Hf2Mg2C (R-3m)

Hf2Mg2C was derived from Zr2In2C (R-3m) by replacing Zr by Hf, then replacing In by Mg.

Our DFT code relaxed the cell in PBEsol, with our DFT code's soft PAW datasets, plane waves to 420 eV, Gaussian smearing of 0.1 eV. A copy was also relaxed with the hybrid HSE06 (our DFT code), the machine-learned potential PET-MAD-S 1.6 and rMS-RPBEl (VASP).

Computing times, on virtual CPUs of a shared AMD EPYC server
Method | k-points | One run
PBEsol (our DFT code) | 14×14×14 | 65 s on 1 CPU
rMS-RPBEl (VASP) | 14×14×14 | not given
r2SCAN (our DFT code) | 14×14×14 | 79 s on 1 CPU
HSE06 (our DFT code) | 11×11×11 | 29 s on 16 CPUs
PET-MAD-S 1.6 | n/a | under 1 s on 1 CPU
One run is the wall time to compute the 5-atom cell from scratch, at fixed geometry with those k-points, plus any analysis of its bands, orbitals and charges, which differs between methods.

A machine-learned potential finds that this structure, once disturbed, distorts and gains at least 45 meV per atom. The formation energy's elemental references include diamond-cubic C. HSE06 tends to make a metal's bands too wide and its moments too large, so a GGA is often nearer to measurement. rMS-RPBEl is a regularised meta-GGA “made simple”, meant for molecules on metals. The density of states is a broadened average over interpolated bands, and can be 20% or more from the value at the Fermi level itself.

The crystal is trigonal (R-3m). Its primitive cell in POSCAR format:
Hf2Mg2C
1.0
-1.6261 -2.8166 0
-1.6261 2.8166 0
1.6261 -0.9389 -10.6003
C Hf Mg
1 2 2
Direct
0 0 0
0.7051 0.4103 0.1154
0.2949 0.5897 0.8846
0.5472 0.0945 0.6417
0.4528 0.9055 0.3583

Property | Method and value
Formation energy (eV/atom) | PBEsol gives −0.372, HSE06 gives −0.398, PET-MAD-S 1.6 gives −0.413, rMS-RPBEl gives −0.373
Volume per atom (Å³) | PBEsol gives 19.42, HSE06 gives 19.86, PET-MAD-S 1.6 gives 19.85, rMS-RPBEl gives 19.96
Density of states at E_F (states/eV per atom) | PBEsol gives 0.42, HSE06 gives 0.31, rMS-RPBEl gives 0.41
Highest phonon at Γ (cm⁻¹) | PBEsol gives 614, HSE06 gives 616, PET-MAD-S 1.6 gives 592

It has no band gap in PBEsol. It has none in HSE06 either.

At 0 K, PBEsol finds it unstable against strain, though HSE06 finds no imaginary vibration at the zone centre.